NaLiMn3O7 (Fmmm)

The starting structure is that of NaLiTi3O7 (Fmmm), with Ti replaced by Mn.

VASP relaxed the atoms and the lattice in PBE+U, with PBE PAW potentials (Li_sv, O, Na_pv, Mn_pv), a 520 eV cutoff, Gaussian smearing of 0.05 eV, U = 3.9 eV on Mn d and 5×5×5 k-points along the computed cell's own vectors. r2SCAN was run once at that geometry, with no U, from the same starting spins. The spins are collinear and spin–orbit coupling is left out, so no moment has an orbital part. An atom's moment is the part within a sphere round it, so the atoms' moments needn't add up to the cell's. In a test, such moments on V to Ni lay typically 0.2 to 0.4 μB from measured ordered moments. In a test, a search of spin orders like the one below ended with antiparallel spins for three in four known antiferromagnets, and with parallel ones for seven in eight ferromagnets.

Computing times, on virtual CPUs of a shared Intel Xeon server
Method | k-points | Work | Runs | Total CPU time
PBE+U (VASP) | 5×5×5 | 1 cell of 24 atoms, relaxed | 4 | 2.5 h
r2SCAN (VASP) | 5×5×5 | 1 cell of 24 atoms, fixed geometry | 1 | 76 min
A total includes any relaxation, mostly from another method's geometry, and further runs for band edges, spin states, other properties or references, whose cells and meshes can differ.

The PBE+U formation energy is against the pure elements, each relaxed by the same method but with no U on Mn. It includes the fitted corrections of Wang et al. (2021) that the Materials Project uses: −0.687 eV for each O and −1.668 eV for each Mn. In a test on known compounds, such values lay typically 0.05 eV per atom from measured enthalpies, and over 0.18 in one case of ten. It doesn't show whether the crystal is stable against other compounds.

Property | Method and value
Net spin moment of the 24-atom cell | PBE+U gives 18.00 μB, r2SCAN gives 18.00 μB
Formation energy | PBE+U gives −1.961 eV/atom
Volume | PBE+U gives 10.48 Å³ per atom

In PBE+U the state given has parallel spins, and a gap at the computed k-points. Its spins started with sizes of 5 μB on Mn. The crystal was first relaxed from a start with parallel spins, and two other patterns of signs were then tried at that geometry. The first state is the one given. The nearest other had antiparallel spins that don't cancel, with a net moment of 12.00 μB for this cell, and lay 12 meV per atom of Mn above it. An order that wasn't tried may lie lower. The relaxation kept the symmetry of the atoms and their starting spins. Any distortions of under 0.02 Å were then averaged out.

The crystal is orthorhombic, Fmmm (No. 69), with a = 5.629 Å, b = 11.108 Å, c = 16.091 Å. These and the sites are of the conventional cell, and the computed one has 24 atoms.

Element | Site | Position | Spin moment in PBE+U (μB) | Spin moment in r2SCAN (μB)
Li | 8i | 0, 0, 0.3171 | 0.00 | 0.00
O | 16m | 0, 0.1334, 0.2376 | −0.08 | 0.00
O | 16j | 1/4, 1/4, 0.1320 | −0.04 | 0.04
O | 16n | 0.2236, 0, 0.1056 | −0.10 | 0.00
O | 8h | 0, 0.1670, 0 | −0.07 | 0.04
Na | 8h | 0, 0.3705, 0 | 0.00 | 0.00
Mn | 8f | 1/4, 1/4, 1/4 | 3.09 | 2.87
Mn | 16m | 0, 0.1270, 0.1106 | 3.14 | 2.90